Relaxed structures: MoPd2

In MoPd2, every Pd atom was replaced by Cu, Ag or Au. Each began in the structure of MoPd2, and the atoms and the lattice relaxed within its symmetry.

MoPd2 (Immm), unstable to distortion according to a learned potential, relaxed in r2SCAN-L (VASP):
{"group": "Immm", "cell": {"a": 2.756, "b": 3.976, "c": 8.259}, "sites": [["Mo", "2a", 0, 0, 0], ["Pd", "4i", 0, 0, 0.3344]]}

MoPd2 (Immm), unstable to distortion according to a learned potential, relaxed in r2SCAN+D3(BJ) (our DFT code):
{"group": "Immm", "cell": {"a": 2.726, "b": 3.931, "c": 8.167}, "sites": [["Mo", "2a", 0, 0, 0], ["Pd", "4i", 0, 0, 0.3344]]}

MoCu2 (I4/mmm), relaxed in PBEsol (our DFT code):
{"group": "I4/mmm", "cell": {"a": 2.606, "c": 11.191}, "sites": [["Cu", "4e", 0, 0, 0.326], ["Mo", "2a", 0, 0, 0]]}

MoCu2 (I4/mmm), relaxed in r2SCAN+D3(BJ) (our DFT code):
{"group": "I4/mmm", "cell": {"a": 2.605, "c": 11.155}, "sites": [["Cu", "4e", 0, 0, 0.3252], ["Mo", "2a", 0, 0, 0]]}

MoAg2 (Immm), spin-polarized, unstable to distortion according to a learned potential, relaxed in PBEsol (our DFT code):
{"group": "Immm", "cell": {"a": 2.676, "b": 4.242, "c": 8.511}, "sites": [["Ag", "4i", 0, 0, 0.3347], ["Mo", "2a", 0, 0, 0]]}

MoAg2 (Immm), spin-polarized, unstable to distortion according to a learned potential, relaxed in r2SCAN+D3(BJ) (our DFT code):
{"group": "Immm", "cell": {"a": 2.667, "b": 4.308, "c": 8.521}, "sites": [["Ag", "4i", 0, 0, 0.3346], ["Mo", "2a", 0, 0, 0]]}

MoAu2 (Immm), unstable to distortion according to a learned potential, relaxed in PBEsol (our DFT code):
{"group": "Immm", "cell": {"a": 2.785, "b": 4.128, "c": 8.456}, "sites": [["Au", "4i", 0, 0, 0.3368], ["Mo", "2a", 0, 0, 0]]}

MoAu2 (Immm), unstable to distortion according to a learned potential, relaxed in r2SCAN-L (VASP):
{"group": "Immm", "cell": {"a": 2.811, "b": 4.212, "c": 8.593}, "sites": [["Au", "4i", 0, 0, 0.337], ["Mo", "2a", 0, 0, 0]]}

MoAu2 (Immm), unstable to distortion according to a learned potential, relaxed in r2SCAN+D3(BJ) (our DFT code):
{"group": "Immm", "cell": {"a": 2.781, "b": 4.154, "c": 8.477}, "sites": [["Au", "4i", 0, 0, 0.3367], ["Mo", "2a", 0, 0, 0]]}

MoAu2 (Immm), held on the lattice of MoPd2, relaxed in r2SCAN (our DFT code):
{"group": "Immm", "cell": {"a": 2.74, "b": 3.949, "c": 8.208}, "sites": [["Au", "4i", 0, 0, 0.3358], ["Mo", "2a", 0, 0, 0]]}

MoAu2 (Immm), held on the lattice of MoPd2, relaxed in PBEsol (our DFT code):
{"group": "Immm", "cell": {"a": 2.725, "b": 3.919, "c": 8.161}, "sites": [["Au", "4i", 0, 0, 0.3358], ["Mo", "2a", 0, 0, 0]]}

MoAu2 (Immm), held on the lattice of MoPd2, relaxed in r2SCAN+D3(BJ) (our DFT code):
{"group": "Immm", "cell": {"a": 2.726, "b": 3.931, "c": 8.167}, "sites": [["Au", "4i", 0, 0, 0.3357], ["Mo", "2a", 0, 0, 0]]}
